Relaxed structures: CuInAl

The amount of Hg in CuInAl was varied, by putting it in place of one In atom (next to 9 Al, 4 Cu and 2 In) in cells of 36 and 12 atoms. In each cell the atoms and the lattice relaxed.

Hg substituting for In (next to 9 Al, 4 Cu and 2 In) in CuInAl (Amm2), 8.33% Hg, relaxed in PBE (Quantum ESPRESSO):
{"group": "Amm2", "cell": {"a": 9.122, "b": 15.33, "c": 9.056}, "sites": [["Al", "2a", 0, 0, 0.5776], ["Al", "2b", 0.5, 0, 0.0844], ["Al", "4c", 0.1508, 0, 0.2488], ["Al", "4d", 0, 0.1628, 0.0744], ["Al", "4e", 0.5, 0.1667, 0.5832], ["Al", "8f", 0.1505, 0.1659, 0.7506], ["Cu", "8f", 0.2418, 0.2494, 0.0075], ["Cu", "8f", 0.2422, 0.0835, 0.5076], ["Cu", "8f", 0.246, 0.083, 0.0083], ["Hg", "2a", 0, 0, 0.8935], ["In", "2b", 0.5, 0, 0.4066], ["In", "4c", 0.3328, 0, 0.7535], ["In", "4d", 0, 0.1673, 0.3984], ["In", "4e", 0.5, 0.1665, 0.9052], ["In", "8f", 0.3335, 0.167, 0.2538]]}

Hg substituting for In (next to 9 Al, 4 Cu and 2 In) in CuInAl (Amm2), 25% Hg, relaxed in PBE (Quantum ESPRESSO):
12
Lattice="0 5.1576 0 0 -2.5788 -4.5033 -9.0799 0 0" pbc="T T T"
Cu -6.864 -1.288 -4.424
Cu -2.216 -1.288 -4.424
Cu -6.864 1.288 -4.424
Cu -2.216 1.288 -4.424
Al 0 0 -3.859
Al -4.54 2.579 -3.75
In -6.071 0 -2.208
In -3.009 0 -2.208
Al -7.711 2.579 -2.245
Al -1.369 2.579 -2.245
Hg 0 0 -0.961
In -4.54 2.579 -0.857
